Computed properties of Ru2SiP (P4/mmm)

Ru2SiP was built from Ru2AlP (P4/mmm) by replacing Al by Si.

Method
r2SCAN: meta-GGA DFT (our DFT code), gave the structure
PBEsol: plane-wave DFT (our DFT code), relaxed for itself

Computing times, on virtual CPUs of a shared AMD EPYC server
Method | k-points | One run
r2SCAN (our DFT code) | 12×12×6 | 26 s on 1 CPU
PBEsol (our DFT code) | 12×12×6 | 16 s on 1 CPU
SCAN (GPAW) | 12×12×6 | not given
HSE06 (our DFT code) | 10×10×5 | 40 s on 2 CPUs
HISS (our DFT code) | 10×10×5 | 40 s on 2 CPUs
RPA@r2SCAN (VASP) | n/a | not given
PBEsol+DMFT (w2dynamics) | 20×20×10 | not given
One run is the wall time to compute the 4-atom cell from scratch, at fixed geometry with those k-points, plus any analysis of its bands, orbitals and charges, which differs between methods. The RPA's time for a cell covers about twenty starts of its program, on the primitive cell and several k-meshes, which count as one run. DMFT's k-points and times are for primitive cells, which can have fewer atoms, and one run covers its bands and all the iterations of its loop.

The formation energy's elemental references include orthorhombic P. The plasma energy is the unscreened one, from the bands' slopes on the Fermi surface, which was sampled on a fine grid of its own, and not on the k-mesh. It is not the plasmon's energy, which is shifted by transitions between bands. Among metals that have been measured, Drude fits to optical data mostly come within 10% of such values for simple and noble metals. They are up to about 40% lower for transition metals and their compounds, and lower still for strongly correlated ones. The mean over directions is a root mean square. The resistivity is only the part that phonons cause in a perfect, ordered crystal, by the Boltzmann equation with harmonic phonons and no thermal expansion. In tests, half of 74 compounds measured 1.1 to 2 times r2SCAN's value, or 1.2 to 2.1 times PBEsol's, in part from their defects. A quarter measured more, carbides often several times as much, and a few about a third less than was computed. The mean over directions is the inverse of the mean conductivity, and is near a polycrystal's value.

Properties
Property | Method and value
Formation energy (eV/atom) | r2SCAN gives −0.388, PBEsol gives −0.502
Volume per atom (Å³) | r2SCAN gives 12.53, PBEsol gives 12.40
Resistivity from phonons at 300 K (mean over directions), in μΩ cm | r2SCAN gives 27.42, PBEsol gives 20.12
Drude plasma energy (mean over directions), in eV | r2SCAN gives 6.22, PBEsol gives 6.19

It has no band gap in r2SCAN, and the states at the Fermi level are mainly Ru d. It has none in HSE06 or HISS either. VdW-DF2 in the program VASP disagrees on the formation energy, giving −0.037 eV/atom. Dynamical mean-field theory (PBEsol+DMFT in w2dynamics; U = 4.7 eV and J = 0.62 eV on Ru d; a static U of 2 eV on P p) describes the paramagnet at 600 K. Such results depend on U and J, and some true Mott insulators stay metals. The paramagnet is a Fermi liquid. It has a mass enhancement of 1.1 and no large unscreened d moment.

Stability
At 0 K, r2SCAN finds no imaginary vibration in a supercell of 128 atoms. The RPA's numerical error is about 5 meV per atom in a crystal with a clear gap and 15 in one without, or at times three times that, so it doesn't resolve smaller differences. In RPA@r2SCAN (VASP), at the r2SCAN geometry, this crystal's formation energy from the elements is −0.351 eV/atom.

Structure
The crystal is tetragonal, P4/mmm (No. 123), with a = 2.929 Å, c = 5.845 Å. Its sites are Si 1c (1/2, 1/2, 0); P 1d (1/2, 1/2, 1/2); Ru 2g (0, 0, 0.247).